Relaxed structures: BaPbTi2O6

One point defect at a time was put into BaPbTi2O6: Ti vacancy; Pb interstitial. The perfect cell has 30 atoms. Its lattice was held, and the atoms relaxed.

A neutral Ti vacancy in BaPbTi2O6 (P4mm), 30-atom cell, relaxed in PBEsol (Quantum ESPRESSO):
29
Lattice="5.5521 0 4.1021 0 5.5521 4.1021 -5.5521 -5.5521 4.1021" pbc="T T T"
O -1.664 -1.657 2.505
Ba 0.015 0.168 3.84
O 2.756 -0.677 4.074
O -0.72 2.831 4.263
Pb -3.265 -2.734 4.817
O -1.513 -1.577 5.52
O 4.1 0.984 5.671
O 1.598 1.795 5.77
O 1.079 4.405 5.831
O -1.141 -4.177 5.944
Ti 0.103 -2.735 5.855
O -4.022 -1.062 5.91
Ti -2.746 0.319 5.919
Ti 2.809 -0.316 5.968
Ti -0.173 2.779 6.004
O 3.801 4.008 5.964
O 1.074 -1.072 6.078
O -1.072 1.149 6.193
O -3.768 -4.07 6.431
Pb 2.748 2.714 7.535
O 0.346 -2.848 7.914
O 2.8 0.536 8.02
O 0.536 2.764 8.047
O -2.848 0.232 8.08
Ba -0.024 -0.068 8.158
Pb -2.238 -3.042 8.313
Ti -2.951 -0.097 9.872
O 1.657 1.652 10.084
Ba -0.053 -0.203 11.875

A neutral Pb interstitial in BaPbTi2O6 (P4mm), 30-atom cell, relaxed in PBEsol (Quantum ESPRESSO):
31
Lattice="5.5521 0 4.1021 0 5.5521 4.1021 -5.5521 -5.5521 4.1021" pbc="T T T"
O -1.198 -1.198 1.776
O 1.225 1.225 2.118
Pb -2.652 -2.652 2.648
Ba -0.054 -0.054 3.971
O 2.768 0.02 4.023
O 0.02 2.768 4.023
Pb -2.922 -2.922 5.231
Ti -0.012 -2.781 5.945
O 1.27 -1.291 5.914
Ti -2.781 -0.012 5.945
Ti 2.768 0.078 5.894
O -1.291 1.27 5.914
Ti 0.078 2.768 5.894
O 1.403 1.403 6.082
O 4.057 1.485 6.105
O 1.485 4.057 6.105
O -1.318 -4.238 6.196
O -1.405 -1.405 6.182
O -4.238 -1.318 6.196
Ti 5.491 2.785 6.178
O 4.146 4.146 6.151
Ti 2.785 5.491 6.178
Pb 2.666 2.666 7.746
O 2.756 -0.097 8.132
Ba -0.01 -0.01 8.083
O -0.097 2.756 8.132
O 0 -2.747 8.221
O -2.747 0 8.221
Pb -2.533 -2.533 8.325
O 1.361 1.361 10.046
Ba 0.083 0.083 12.211
